Relaxed structures: MgCd3Zn2Te6

In MgCd3Zn2Te6, every Cd atom was replaced by Hg or Pb. Each began in the structure of MgCd3Zn2Te6, and the atoms and the lattice relaxed within its symmetry.

MgCd3Zn2Te6 (P3m1), relaxed in rSCAN (GPAW):
{"group": "P3m1", "cell": {"a": 4.497, "c": 22.317}, "sites": [["Cd", "1a", 0, 0, 0.6655], ["Cd", "1c", "2/3", "1/3", 0.4922], ["Cd", "1c", "2/3", "1/3", 0.8389], ["Mg", "1a", 0, 0, 0.0089], ["Te", "1a", 0, 0, 0.1348], ["Te", "1a", 0, 0, 0.4453], ["Te", "1a", 0, 0, 0.7918], ["Te", "1c", "2/3", "1/3", 0.2906], ["Te", "1c", "2/3", "1/3", 0.6186], ["Te", "1c", "2/3", "1/3", 0.9653], ["Zn", "1a", 0, 0, 0.3265], ["Zn", "1c", "2/3", "1/3", 0.1716]]}

MgCd3Zn2Te6 (P3m1), relaxed in BLYP (SIESTA):
{"group": "P3m1", "cell": {"a": 4.662, "c": 22.974}, "sites": [["Cd", "1a", 0, 0, 0.6658], ["Cd", "1c", "2/3", "1/3", 0.4926], ["Cd", "1c", "2/3", "1/3", 0.8394], ["Mg", "1a", 0, 0, 0.0076], ["Te", "1a", 0, 0, 0.1328], ["Te", "1a", 0, 0, 0.4463], ["Te", "1a", 0, 0, 0.7931], ["Te", "1c", "2/3", "1/3", 0.2899], ["Te", "1c", "2/3", "1/3", 0.6198], ["Te", "1c", "2/3", "1/3", 0.9667], ["Zn", "1a", 0, 0, 0.3265], ["Zn", "1c", "2/3", "1/3", 0.1696]]}

MgHg3Zn2Te6 (P3m1), relaxed in BLYP (SIESTA):
{"group": "P3m1", "cell": {"a": 4.675, "c": 23.029}, "sites": [["Hg", "1a", 0, 0, 0.6657], ["Hg", "1c", "2/3", "1/3", 0.4918], ["Hg", "1c", "2/3", "1/3", 0.8403], ["Mg", "1a", 0, 0, 0.0088], ["Te", "1a", 0, 0, 0.1333], ["Te", "1a", 0, 0, 0.4455], ["Te", "1a", 0, 0, 0.793], ["Te", "1c", "2/3", "1/3", 0.2898], ["Te", "1c", "2/3", "1/3", 0.6192], ["Te", "1c", "2/3", "1/3", 0.9675], ["Zn", "1a", 0, 0, 0.3255], ["Zn", "1c", "2/3", "1/3", 0.1697]]}

MgPb3Zn2Te6 (P3m1), unstable to distortion according to a learned potential, relaxed in rSCAN (GPAW):
{"group": "P3m1", "cell": {"a": 4.454, "c": 26.035}, "sites": [["Mg", "1a", 0, 0, 0.0322], ["Pb", "1a", 0, 0, 0.6686], ["Pb", "1c", "2/3", "1/3", 0.4735], ["Pb", "1c", "2/3", "1/3", 0.8632], ["Te", "1a", 0, 0, 0.1437], ["Te", "1a", 0, 0, 0.4111], ["Te", "1a", 0, 0, 0.7998], ["Te", "1c", "2/3", "1/3", 0.278], ["Te", "1c", "2/3", "1/3", 0.6057], ["Te", "1c", "2/3", "1/3", 0.996], ["Zn", "1a", 0, 0, 0.3058], ["Zn", "1c", "2/3", "1/3", 0.1724]]}

MgPb3Zn2Te6 (P3m1), unstable to distortion according to a learned potential, relaxed in BLYP (SIESTA):
{"group": "P3m1", "cell": {"a": 4.667, "c": 26.334}, "sites": [["Mg", "1a", 0, 0, 0.0287], ["Pb", "1a", 0, 0, 0.669], ["Pb", "1c", "2/3", "1/3", 0.4762], ["Pb", "1c", "2/3", "1/3", 0.8615], ["Te", "1a", 0, 0, 0.1411], ["Te", "1a", 0, 0, 0.4157], ["Te", "1a", 0, 0, 0.7998], ["Te", "1c", "2/3", "1/3", 0.2785], ["Te", "1c", "2/3", "1/3", 0.6078], ["Te", "1c", "2/3", "1/3", 0.9944], ["Zn", "1a", 0, 0, 0.3075], ["Zn", "1c", "2/3", "1/3", 0.1699]]}

MgPb3Zn2Te6 (P3m1), held on the lattice of MgCd3Zn2Te6, relaxed in PBEsol (VASP):
{"group": "P3m1", "cell": {"a": 4.471, "c": 22.165}, "sites": [["Mg", "1a", 0, 0, 0.0235], ["Pb", "1a", 0, 0, 0.6714], ["Pb", "1c", "2/3", "1/3", 0.4756], ["Pb", "1c", "2/3", "1/3", 0.8663], ["Te", "1a", 0, 0, 0.1439], ["Te", "1a", 0, 0, 0.4142], ["Te", "1a", 0, 0, 0.8034], ["Te", "1c", "2/3", "1/3", 0.0011], ["Te", "1c", "2/3", "1/3", 0.28], ["Te", "1c", "2/3", "1/3", 0.609], ["Zn", "1a", 0, 0, 0.2984], ["Zn", "1c", "2/3", "1/3", 0.1633]]}

MgPb3Zn2Te6 (P3m1), held on the lattice of MgCd3Zn2Te6, relaxed in BLYP (SIESTA):
{"group": "P3m1", "cell": {"a": 4.663, "c": 22.971}, "sites": [["Mg", "1a", 0, 0, 0.023], ["Pb", "1a", 0, 0, 0.6703], ["Pb", "1c", "2/3", "1/3", 0.4767], ["Pb", "1c", "2/3", "1/3", 0.8633], ["Te", "1a", 0, 0, 0.142], ["Te", "1a", 0, 0, 0.4174], ["Te", "1a", 0, 0, 0.8028], ["Te", "1c", "2/3", "1/3", 0.2804], ["Te", "1c", "2/3", "1/3", 0.6101], ["Te", "1c", "2/3", "1/3", 0.9981], ["Zn", "1a", 0, 0, 0.3016], ["Zn", "1c", "2/3", "1/3", 0.1644]]}
